Relaxed structures: YSnSe2O

One point defect at a time was put into YSnSe2O: Se vacancy (4-fold site); Se-on-Sn antisite. The perfect cell has 30 atoms. Its lattice was held, and the atoms relaxed.

YSnSe2O (P4/nmm), relaxed in r2SCAN+D3(BJ):
{"group": "P4/nmm", "origin": 2, "cell": {"a": 3.864, "c": 14.897}, "sites": [["O", "2a", 0.25, 0.75, 0], ["Se", "2c", 0.25, 0.25, 0.1805], ["Se", "2c", 0.25, 0.25, 0.6028], ["Sn", "2c", 0.25, 0.25, 0.3507], ["Y", "2c", 0.25, 0.25, 0.9245]]}

YSnSe2O (P4/nmm), relaxed in rVV10:
{"group": "P4/nmm", "origin": 2, "cell": {"a": 3.927, "c": 15.149}, "sites": [["O", "2a", 0.25, 0.75, 0], ["Se", "2c", 0.25, 0.25, 0.1791], ["Se", "2c", 0.25, 0.25, 0.5994], ["Sn", "2c", 0.25, 0.25, 0.3503], ["Y", "2c", 0.25, 0.25, 0.9254]]}

A neutral Se vacancy (4-fold site) in YSnSe2O (P4/nmm), 30-atom cell, relaxed in r2SCAN+D3(BJ):
29
Lattice="3.8641 3.8641 0 -7.7283 3.8641 0 0 0 14.897" pbc="T T T"
O -7.698 3.89 0.001
O -1.904 5.825 0.001
Y -5.758 3.901 1.103
Y -1.902 3.887 1.119
Y 1.957 3.892 1.119
Se -3.845 1.935 2.705
Se 0.005 1.949 2.705
Se -3.815 5.844 2.741
Sn -4.497 5.161 5.075
Sn -0.115 1.959 5.262
Sn 0.028 5.68 5.262
Se 1.974 3.84 5.918
Se -1.954 3.904 5.918
Se -3.833 5.826 8.932
Se -3.836 1.961 8.98
Se 0.03 1.959 8.98
Sn -5.767 3.892 9.668
Sn -1.904 3.894 9.654
Sn 1.964 3.89 9.654
Se -5.767 3.891 12.199
Se -1.91 3.896 12.194
Se 1.965 3.884 12.194
Y -3.837 1.954 13.762
Y 0.024 1.958 13.762
Y -3.833 5.825 13.767
O -1.907 1.955 14.886
O 1.959 1.96 14.888
O -3.835 3.889 14.888
O 0.025 3.887 14.886

A neutral Se vacancy (4-fold site) in YSnSe2O (P4/nmm), 30-atom cell, relaxed in rVV10:
29
Lattice="3.9271 3.9271 0 -7.8541 3.9271 0 0 0 15.149" pbc="T T T"
O -7.817 3.96 0.003
O -1.929 5.926 0.003
Y -5.845 3.971 1.112
Y -1.928 3.958 1.129
Y 1.996 3.961 1.129
Se -3.908 1.972 2.742
Se 0.01 1.981 2.742
Se -3.865 5.951 2.76
Sn -4.585 5.231 5.133
Sn -0.124 1.978 5.361
Sn 0.016 5.765 5.361
Se 2.017 3.866 6.067
Se -2.023 3.978 6.067
Se -3.903 5.913 9.021
Se -3.907 1.987 9.08
Se 0.025 1.982 9.08
Sn 1.992 3.947 9.821
Sn -5.865 3.95 9.834
Sn -1.942 3.954 9.821
Se 2.001 3.95 12.423
Se -5.858 3.958 12.426
Se -1.939 3.962 12.423
Y -3.893 1.991 14.012
Y 0.029 1.996 14.012
Y -3.89 5.926 14.016
O -1.933 1.993 15.143
O 1.996 1.998 15.143
O -3.891 3.958 15.143
O 0.031 3.956 15.143

A neutral Se-on-Sn antisite in YSnSe2O (P4/nmm), 30-atom cell, relaxed in r2SCAN+D3(BJ):
30
Lattice="3.8641 3.8641 0 -7.7283 3.8641 0 0 0 14.897" pbc="T T T"
O -1.932 1.932 0.008
O 0 3.864 0.008
Y -5.796 3.864 1.117
Y -1.942 3.874 1.123
Y 1.942 3.854 1.123
Se -3.867 1.935 2.682
Se 0.003 1.929 2.682
Se -3.864 5.796 2.679
Sn -3.87 1.937 5.233
Sn 0.005 1.927 5.233
Sn -3.864 5.796 5.238
Se -5.796 3.864 5.942
Se -1.934 3.866 5.903
Se 1.934 3.862 5.903
Se -0.06 1.992 9.049
Se 0.06 5.736 9.049
Se -3.864 5.796 9.103
Se -5.796 3.864 9.722
Sn -1.936 3.868 9.676
Sn 1.936 3.86 9.676
Se -5.796 3.864 12.051
Se -1.942 3.875 12.216
Se 1.942 3.854 12.216
Y -0.02 1.952 13.768
Y -3.864 5.796 13.752
Y 0.02 5.777 13.768
O -7.718 3.864 14.857
O -3.874 3.864 14.857
O -5.796 5.786 14.857
O -1.932 5.806 14.857

A neutral Se-on-Sn antisite in YSnSe2O (P4/nmm), 30-atom cell, relaxed in rVV10:
30
Lattice="3.9271 3.9271 0 -7.8541 3.9271 0 0 0 15.149" pbc="T T T"
O -1.964 1.964 0.012
O 0 3.927 0.012
Y -5.891 3.927 1.125
Y -1.975 3.938 1.135
Y 1.975 3.916 1.135
Se -3.931 1.967 2.709
Se 0.004 1.96 2.709
Se -3.927 5.891 2.703
Sn -3.933 1.97 5.322
Sn 0.006 1.957 5.322
Sn -3.927 5.891 5.328
Se -5.891 3.927 6.095
Se -1.964 3.927 6.051
Se 1.964 3.927 6.051
Se -0.033 1.996 9.152
Se -3.927 5.891 9.183
Se 0.033 5.858 9.152
Sn -1.967 3.931 9.833
Sn 1.967 3.923 9.833
Se -5.891 3.927 9.89
Se -5.891 3.927 12.28
Se -1.975 3.938 12.435
Se 1.975 3.916 12.435
Y -0.021 1.985 14.02
Y -3.927 5.891 14.004
Y 0.021 5.869 14.02
O -7.845 3.928 15.11
O -3.937 3.927 15.11
O -5.891 5.881 15.11
O -1.963 5.9 15.11
